Relaxed structures: VMo2NbS8

One point defect at a time was put into VMo2NbS8: S vacancy (site 8 of 8); V-on-Mo antisite (site 1 of 2); Mo vacancy (site 2 of 2). The perfect cell has 24 atoms. Its lattice was held, and the atoms relaxed.

VMo2NbS8 (Cm), relaxed in rVV10:
{"group": "Cm", "cell": {"a": 25.008, "b": 3.259, "c": 5.657, "beta": 103.07}, "sites": [["Mo", "2a", 0.1251, 0.5, 0.9615], ["Mo", "2a", 0.375, 0, 0.0398], ["Nb", "2a", 0.125, 0, 0.4554], ["S", "2a", 0.0595, 0.5, 0.2222], ["S", "2a", 0.0609, 0, 0.7329], ["S", "2a", 0.1894, 0, 0.861], ["S", "2a", 0.1904, 0.5, 0.3537], ["S", "2a", 0.3125, 0.5, 0.1511], ["S", "2a", 0.3136, 0, 0.6397], ["S", "2a", 0.4365, 0, 0.7628], ["S", "2a", 0.4373, 0.5, 0.2762], ["V", "2a", 0.375, 0.5, 0.5436]]}

A neutral S vacancy (site 8 of 8) in VMo2NbS8 (Cm), 24-atom cell, relaxed in rVV10:
23
Lattice="0 6.5176 0 1.1446 -3.2588 -5.54 -12.5002 -1.6294 0.3051" pbc="T T T"
Mo -2.075 1.632 -5.219
Mo -2.034 -1.627 -5.119
S -3.772 -3.218 -4.609
S -3.772 -0.036 -4.609
S -10.133 -3.261 -4.047
S -10.136 -0.003 -4.047
S -0.732 0.023 -3.938
S -0.732 3.241 -3.939
S -7.015 -0.002 -3.399
S -7.016 3.256 -3.399
Nb -8.766 -1.63 -2.79
Nb -8.768 1.625 -2.794
V -2.63 -0.146 -2.54
V -2.63 3.41 -2.54
S -4.334 -1.627 -1.903
S -3.772 1.632 -1.816
S -10.688 -1.632 -1.22
S -10.689 1.627 -1.218
S -1.333 4.891 -1.242
S -7.622 1.628 -0.587
S -7.618 4.885 -0.586
Mo -9.34 -0.001 0.007
Mo -9.343 3.255 0.008

A neutral S vacancy (site 8 of 8) in VMo2NbS8 (Cm), 24-atom cell, relaxed in r2SCAN+D3(BJ):
23
Lattice="0 6.4306 0 1.1295 -3.2153 -5.4677 -12.3909 -1.6077 0.2894" pbc="T T T"
Mo -2.064 1.609 -5.151
Mo -2.024 -1.606 -5.06
S -3.736 -3.172 -4.549
S -3.736 -0.041 -4.549
S -10.034 -3.216 -4.003
S -10.043 -0.002 -4.004
S -0.743 0.02 -3.891
S -0.742 3.197 -3.891
S -6.959 -0.001 -3.363
S -6.964 3.214 -3.364
Nb -8.688 -1.604 -2.763
Nb -8.69 1.601 -2.769
V -2.614 -0.142 -2.512
V -2.614 3.36 -2.512
S -4.291 -1.607 -1.88
S -3.754 1.609 -1.798
S -10.581 -1.61 -1.21
S -10.582 1.608 -1.208
S -1.338 4.824 -1.231
S -7.564 1.609 -0.588
S -7.559 4.819 -0.586
Mo -9.254 0 -0.001
Mo -9.258 3.213 0.005

A neutral V-on-Mo antisite (site 1 of 2) in VMo2NbS8 (Cm), 24-atom cell, spin-polarized, relaxed in rVV10:
24
Lattice="0 6.5176 0 1.1446 -3.2588 -5.54 -12.5002 -1.6294 0.3051" pbc="T T T"
Mo -2.031 -1.628 -5.231
V -2.032 1.631 -5.223
S -3.696 -3.282 -4.597
S -3.696 0.027 -4.596
S -10.123 -3.261 -4.045
S -10.121 -0.001 -4.046
S -0.754 0.027 -3.988
S -0.754 3.235 -3.988
S -6.995 -0.002 -3.398
S -6.996 3.258 -3.398
Nb -8.75 -1.631 -2.794
Nb -8.749 1.628 -2.794
V -2.6 0.008 -2.464
V -2.6 3.254 -2.464
S -4.256 1.631 -1.87
S -4.228 -1.628 -1.833
S -1.315 1.631 -1.26
S -10.674 -1.632 -1.218
S -10.673 1.629 -1.219
S -1.355 4.89 -1.239
S -7.605 1.628 -0.585
S -7.607 4.887 -0.587
Mo -9.329 -0.002 0.009
Mo -9.328 3.258 0.01

A neutral Mo vacancy (site 2 of 2) in VMo2NbS8 (Cm), 24-atom cell, relaxed in rVV10 (doubtful: the cell, or its vacuum, may be too small for this result):
23
Lattice="0 6.5176 0 1.1446 -3.2588 -5.54 -12.5002 -1.6294 0.3051" pbc="T T T"
Mo -2.039 -1.633 -5.2
Mo -2.036 1.623 -5.191
S -3.701 -3.263 -4.508
S -3.734 -0.006 -4.547
S -10.188 -3.254 -4.067
S -10.443 0.004 -3.89
S -0.758 -0.012 -3.923
S -0.749 3.261 -3.92
S -7.158 0.005 -3.778
S -7.136 3.263 -3.389
Nb -8.846 -1.49 -2.865
Nb -8.847 1.499 -2.865
V -2.618 -0.003 -2.409
V -2.6 3.251 -2.39
S -4.256 -1.636 -1.834
S -4.26 1.625 -1.839
S -1.321 1.618 -1.227
S -1.329 4.89 -1.227
S -10.51 -1.731 -1.088
S -10.51 1.74 -1.086
S -7.338 -1.061 -0.778
S -7.339 1.07 -0.777
Mo -9.412 0.003 -0.069

A neutral Mo vacancy (site 2 of 2) in VMo2NbS8 (Cm), 24-atom cell, relaxed in r2SCAN+D3(BJ) (doubtful: the cell, or its vacuum, may be too small for this result):
23
Lattice="0 6.4306 0 1.1295 -3.2153 -5.4677 -12.3909 -1.6077 0.2894" pbc="T T T"
Mo -2.022 -1.608 -5.146
Mo -2.02 1.605 -5.134
S -3.661 -3.216 -4.46
S -3.69 -0.003 -4.497
S -10.096 -3.214 -4.014
S -0.763 -0.009 -3.883
S -0.755 3.221 -3.879
S -10.356 0 -3.833
S -7.114 0.001 -3.734
S -7.086 3.215 -3.349
Nb -8.776 -1.473 -2.823
Nb -8.777 1.474 -2.823
V -2.595 0.003 -2.385
V -2.579 3.209 -2.368
S -4.208 -1.61 -1.82
S -4.214 1.606 -1.827
S -1.315 1.599 -1.223
S -1.327 4.827 -1.223
S -10.42 -1.707 -1.068
S -10.417 1.712 -1.067
S -7.28 -1.044 -0.772
S -7.28 1.044 -0.773
Mo -9.328 0.001 -0.071
